Relaxed structures: ScAl3O6

In ScAl3O6, one Sc atom in 4 was replaced by Ti or Zr. All runs used one cell of 40 atoms, in which the atoms and the lattice relaxed.

Ti substituting for Sc in ScAl3O6 (R3), 1 in 4, spin-polarized, relaxed in PBE (VASP):
{"group": "R3", "cell": {"a": 9.896, "c": 13.358}, "sites": [["Al", "3a", 0, 0, 0.1504], ["Al", "3a", 0, 0, 0.6452], ["Al", "3a", 0, 0, 0.851], ["Al", "9b", 0.0016, 0.5002, 0.1512], ["Al", "9b", 0.1671, 0.8327, 0.1841], ["Al", "9b", 0.1673, 0.8324, 0.9791], ["O", "9b", 0.0108, 0.674, 0.5787], ["O", "9b", 0.0112, 0.1741, 0.5796], ["O", "9b", 0.0302, 0.3506, 0.0847], ["O", "9b", 0.0303, 0.8506, 0.0843], ["O", "9b", 0.1528, 0.6782, 0.0837], ["O", "9b", 0.1556, 0.136, 0.7508], ["O", "9b", 0.1578, 0.003, 0.2464], ["O", "9b", 0.1618, 0.4887, 0.5792], ["Sc", "9b", 0.0007, 0.5001, 0.3633], ["Ti", "3a", 0, 0, 0.3581]]}

Zr substituting for Sc in ScAl3O6 (R3), 1 in 4, spin-polarized, relaxed in PBE (VASP):
{"group": "R3", "cell": {"a": 9.958, "c": 13.371}, "sites": [["Al", "3a", 0, 0, 0.1491], ["Al", "3a", 0, 0, 0.6451], ["Al", "3a", 0, 0, 0.8499], ["Al", "9b", 0.001, 0.5013, 0.8508], ["Al", "9b", 0.0039, 0.5019, 0.6452], ["Al", "9b", 0.1667, 0.3353, 0.4853], ["O", "9b", 0.0108, 0.1728, 0.5777], ["O", "9b", 0.0119, 0.6733, 0.5791], ["O", "9b", 0.0303, 0.8527, 0.0841], ["O", "9b", 0.032, 0.3522, 0.084], ["O", "9b", 0.142, 0.6783, 0.0846], ["O", "9b", 0.1543, 0.1343, 0.7504], ["O", "9b", 0.1605, 0.0048, 0.2459], ["O", "9b", 0.1632, 0.4889, 0.5785], ["Sc", "9b", 0.0016, 0.5012, 0.3641], ["Zr", "3a", 0, 0, 0.3665]]}
